Relaxed structures: BePbSSe

In BePbSSe, every Be atom was replaced by Zn, Sn or Hg. Each began in the structure of BePbSSe, and the atoms and the lattice relaxed within its symmetry.

BePbSSe (P3m1), unstable to distortion according to a learned potential, relaxed in rev-vdW-DF2 (VASP):
{"group": "P3m1", "cell": {"a": 3.784, "c": 7.827}, "sites": [["Be", "1a", 0, 0, 0.5167], ["Pb", "1c", "2/3", "1/3", 0.9999], ["S", "1a", 0, 0, 0.7966], ["Se", "1c", "2/3", "1/3", 0.4386]]}

ZnPbSSe (P3m1), unstable to distortion according to a learned potential, relaxed in rev-vdW-DF2 (VASP):
{"group": "P3m1", "cell": {"a": 4.074, "c": 7.889}, "sites": [["Pb", "1c", "2/3", "1/3", 0.0008], ["S", "1a", 0, 0, 0.8196], ["Se", "1c", "2/3", "1/3", 0.4182], ["Zn", "1a", 0, 0, 0.5131]]}

HgPbSSe (P3m1), unstable to distortion according to a learned potential, relaxed in rev-vdW-DF2 (VASP):
{"group": "P3m1", "cell": {"a": 4.387, "c": 7.857}, "sites": [["Hg", "1a", 0, 0, 0.5104], ["Pb", "1c", "2/3", "1/3", 0.9973], ["S", "1a", 0, 0, 0.8453], ["Se", "1c", "2/3", "1/3", 0.3987]]}
